Relaxed structures: Mg5Rh6Cu

Films of Mg5Rh6Cu with (001) faces were cut to different thicknesses. Each has the bulk's composition, and bare surfaces. Indices refer to the conventional cell of the ordered crystal (Immm). On the cubic axes of the simpler crystal in which Mg and Cu aren't told apart, (001) is of the type {110}. The in-plane lattice was held at the bulk's, and all atoms relaxed.

Mg5Rh6Cu (Immm), relaxed in PBEsol:
{"group": "Immm", "cell": {"a": 4.323, "b": 6.101, "c": 12.961}, "sites": [["Cu", "2d", 0, 0.5, 0], ["Mg", "2a", 0, 0, 0], ["Mg", "4i", 0, 0, 0.3299], ["Mg", "4j", 0, 0.5, 0.3349], ["Rh", "4h", 0, 0.235, 0.5], ["Rh", "8l", 0, 0.2564, 0.1625]]}

The (001) surface of Mg5Rh6Cu (Immm), 6.5 Å film, relaxed in r2SCAN:
12
Lattice="6.1157 0 0 0 4.3367 0 0 0 17.4105" pbc="T T F"
Mg 0 0 6.437
Mg 3.058 0 6.478
Rh 1.492 2.168 6.684
Rh 4.624 2.168 6.684
Rh 1.473 0 8.705
Rh 4.643 0 8.705
Cu 0 2.168 8.705
Mg 3.058 2.168 8.705
Rh 1.492 2.168 10.726
Rh 4.624 2.168 10.726
Mg 3.058 0 10.933
Mg 0 0 10.974

The (001) surface of Mg5Rh6Cu (Immm), 6.5 Å film, relaxed in PBEsol:
12
Lattice="6.1011 0 0 0 4.3229 0 0 0 17.4105" pbc="T T F"
Mg 0 0 6.407
Mg 3.051 0 6.468
Rh 1.484 2.161 6.704
Rh 4.617 2.161 6.704
Rh 1.455 0 8.705
Rh 4.646 0 8.705
Cu 0 2.161 8.705
Mg 3.051 2.161 8.705
Rh 1.484 2.161 10.707
Rh 4.617 2.161 10.707
Mg 3.051 0 10.942
Mg 0 0 11.004

The (001) surface of Mg5Rh6Cu (Immm), 13.0 Å film, relaxed in r2SCAN:
24
Lattice="6.1157 0 0 0 4.3367 0 0 0 23.8911" pbc="T T F"
Mg 0 0 6.291
Mg 3.058 0 6.386
Rh 1.502 2.168 6.766
Rh 4.614 2.168 6.766
Rh 1.456 0 8.576
Rh 4.66 0 8.576
Cu 0 2.168 8.794
Mg 3.058 2.168 8.8
Mg 0 0 10.798
Mg 3.058 0 10.784
Rh 1.494 2.168 10.896
Rh 4.622 2.168 10.896
Rh 1.564 0 12.995
Rh 4.552 0 12.995
Mg 0 2.168 13.107
Mg 3.058 2.168 13.093
Mg 0 0 15.091
Cu 3.058 0 15.098
Rh 1.602 2.168 15.315
Rh 4.514 2.168 15.315
Rh 1.556 0 17.125
Rh 4.56 0 17.125
Mg 0 2.168 17.505
Mg 3.058 2.168 17.6

The (001) surface of Mg5Rh6Cu (Immm), 13.0 Å film, relaxed in PBEsol:
24
Lattice="6.1011 0 0 0 4.3229 0 0 0 23.8911" pbc="T T F"
Mg 0 0 6.223
Mg 3.051 0 6.355
Rh 1.469 2.161 6.814
Rh 4.632 2.161 6.814
Rh 1.439 0 8.536
Rh 4.662 0 8.536
Cu 0 2.161 8.842
Mg 3.051 2.161 8.827
Mg 0 0 10.771
Mg 3.051 0 10.758
Rh 1.491 2.161 10.925
Rh 4.61 2.161 10.925
Rh 1.56 0 12.966
Rh 4.541 0 12.966
Mg 0 2.161 13.133
Mg 3.051 2.161 13.12
Cu 3.051 0 15.049
Mg 0 0 15.064
Rh 1.612 2.161 15.355
Rh 4.489 2.161 15.355
Rh 1.582 0 17.077
Rh 4.52 0 17.077
Mg 0 2.161 17.536
Mg 3.051 2.161 17.668

The (001) surface of Mg5Rh6Cu (Immm), 19.4 Å film, relaxed in r2SCAN:
36
Lattice="6.1157 0 0 0 4.3367 0 0 0 30.3717" pbc="T T F"
Mg 0 0 6.304
Mg 3.058 0 6.389
Rh 1.51 2.168 6.75
Rh 4.606 2.168 6.75
Rh 1.456 0 8.582
Rh 4.659 0 8.582
Cu 0 2.168 8.765
Mg 3.058 2.168 8.786
Mg 0 0 10.824
Mg 3.058 0 10.807
Rh 1.483 2.168 10.86
Rh 4.633 2.168 10.86
Rh 1.559 0 13.047
Rh 4.557 0 13.047
Mg 3.058 2.168 13.001
Mg 0 2.168 13.068
Mg 0 0 15.186
Cu 3.058 0 15.186
Rh 1.615 2.168 15.186
Rh 4.501 2.168 15.186
Rh 1.559 0 17.324
Rh 4.557 0 17.324
Mg 0 2.168 17.304
Mg 3.058 2.168 17.37
Mg 0 0 19.548
Rh 1.483 2.168 19.511
Rh 4.633 2.168 19.511
Mg 3.058 0 19.564
Cu 0 2.168 21.607
Mg 3.058 2.168 21.585
Rh 1.456 0 21.789
Rh 4.659 0 21.789
Rh 1.51 2.168 23.622
Rh 4.606 2.168 23.622
Mg 3.058 0 23.983
Mg 0 0 24.068

The (001) surface of Mg5Rh6Cu (Immm), 19.4 Å film, relaxed in PBEsol:
36
Lattice="6.1011 0 0 0 4.3229 0 0 0 30.3717" pbc="T T F"
Mg 0 0 6.263
Mg 3.051 0 6.377
Rh 1.488 2.161 6.799
Rh 4.613 2.161 6.799
Rh 1.438 0 8.565
Rh 4.663 0 8.565
Cu 0 2.161 8.808
Mg 3.051 2.161 8.819
Mg 0 0 10.824
Mg 3.051 0 10.804
Rh 1.478 2.161 10.884
Rh 4.623 2.161 10.884
Mg 3.051 2.161 13.009
Rh 1.558 0 13.052
Rh 4.543 0 13.052
Mg 0 2.161 13.082
Mg 0 0 15.186
Cu 3.051 0 15.186
Rh 1.62 2.161 15.186
Rh 4.482 2.161 15.186
Rh 1.558 0 17.32
Rh 4.543 0 17.32
Mg 0 2.161 17.29
Mg 3.051 2.161 17.363
Mg 0 0 19.548
Rh 1.478 2.161 19.487
Rh 4.623 2.161 19.487
Mg 3.051 0 19.568
Cu 0 2.161 21.564
Mg 3.051 2.161 21.553
Rh 1.438 0 21.807
Rh 4.663 0 21.807
Rh 1.488 2.161 23.572
Rh 4.613 2.161 23.572
Mg 3.051 0 23.994
Mg 0 0 24.109
